Relaxed structures: PdNiSi2

Films of PdNiSi2 with (100) faces were cut to different thicknesses. Each has the bulk's composition, and bare surfaces. Indices refer to the conventional cell of the ordered crystal (Pmn21). The in-plane lattice was held at the bulk's, and all atoms relaxed.

The (100) surface of PdNiSi2 (Pmn21), 8.5 Å film, relaxed in PBE (VASP):
20
Lattice="5.4304 0 0 0 5.9227 0 0 0 19.7894" pbc="T T F"
Pd 4.176 4.056 6.534
Si 5.06 0.387 6.575
Si 2.281 2.672 6.641
Ni 1.388 4.78 6.776
Si 3.111 5.488 8.117
Ni 4.044 1.791 8.169
Si 0.369 3.405 8.206
Pd 1.32 1.108 8.252
Si 4.968 0.478 9.895
Si 2.348 2.548 9.895
Pd 4.103 4.085 9.895
Ni 1.369 4.742 9.895
Pd 1.32 1.108 11.537
Ni 4.044 1.791 11.621
Si 0.369 3.405 11.583
Si 3.111 5.488 11.673
Ni 1.388 4.78 13.014
Si 2.281 2.672 13.149
Si 5.06 0.387 13.215
Pd 4.176 4.056 13.255

The (100) surface of PdNiSi2 (Pmn21), 10.2 Å film, relaxed in PBE (VASP):
24
Lattice="5.4304 0 0 0 5.9227 0 0 0 21.4868" pbc="T T F"
Pd 4.174 4.057 6.528
Si 5.072 0.387 6.581
Si 2.279 2.671 6.634
Ni 1.399 4.783 6.82
Si 3.139 5.478 8.144
Ni 4.05 1.793 8.177
Si 0.356 3.394 8.205
Pd 1.336 1.112 8.265
Si 4.966 0.482 9.885
Si 2.361 2.553 9.901
Pd 4.139 4.068 9.947
Ni 1.391 4.757 9.868
Pd 1.292 1.107 11.539
Ni 4.039 1.796 11.618
Si 0.464 3.443 11.602
Si 3.069 5.514 11.586
Pd 4.094 4.074 13.222
Si 5.074 0.433 13.281
Si 2.291 2.517 13.343
Ni 1.381 4.754 13.309
Ni 4.031 1.822 14.666
Si 0.358 3.348 14.905
Si 3.151 5.632 14.853
Pd 1.256 1.096 14.958
